Relaxed structures: La5Ga2

Films of La5Ga2 with (001) faces were cut to different thicknesses. Each has the bulk's composition, and bare surfaces. The in-plane lattice was held at the bulk's, and all atoms relaxed.

The (001) surface of La5Ga2 (C2/c), 4.3 Å film, relaxed in PBEsol:
7
Lattice="5.8075 0 0 -2.9038 8.0118 0 0 0 16.2233" pbc="T T F"
La 1.869 2.28 6.212
Ga -1.554 7.421 7.18
La -0.671 4.329 7.487
La 4.405 0.628 8.112
La 2.232 4.939 8.737
Ga 1.35 1.847 9.043
La -1.035 6.988 10.012

The (001) surface of La5Ga2 (C2/c), 13.0 Å film, relaxed in PBEsol:
21
Lattice="5.8075 0 0 -2.9038 8.0118 0 0 0 24.9148" pbc="T T F"
La 2.024 2.179 6.653
Ga -1.333 7.222 7.024
La -0.574 4.194 7.535
La 4.545 0.369 7.829
La 2.381 5.095 8.813
Ga 0.994 2.256 9.492
La -1.19 7.053 9.921
La 3.958 2.442 10.784
Ga 1.703 7.422 11.073
La 0.252 4.639 11.747
La 1.397 1.047 12.457
La 3.156 5.467 13.168
Ga 4.607 2.684 13.842
La 1.054 7.663 14.131
La 1.714 3.052 14.994
Ga -1.909 7.85 15.422
La -0.523 5.011 16.101
La 4.545 1.725 17.086
La 2.33 5.912 17.379
Ga 1.571 2.884 17.89
La -0.88 7.926 18.262
